Relaxed structures: Ni3Sn2S2

In Ni3Sn2S2, one S atom in 8 was replaced by Cl or Se. All runs used one cell of 28 atoms, in which the atoms and the lattice relaxed.

Cl substituting for S in Ni3Sn2S2 (R-3m), 1 in 8, relaxed in PBEsol (VASP):
{"group": "R3m", "cell": {"a": 10.871, "c": 13.076}, "sites": [["Cl", "3a", 0, 0, 0.2172], ["Ni", "9b", 0.083, 0.1661, 0.6668], ["Ni", "9b", 0.1689, 0.0845, 0.3375], ["Ni", "18c", 0, 0.2491, 0.9999], ["S", "3a", 0, 0, 0.7805], ["S", "9b", 0.0005, 0.5002, 0.2191], ["S", "9b", 0.0023, 0.5012, 0.7817], ["Sn", "3a", 0, 0, 0.4995], ["Sn", "3a", 0, 0, 0.9884], ["Sn", "9b", 0.0061, 0.5031, 0.4988], ["Sn", "9b", 0.1668, 0.3335, 0.3344]]}
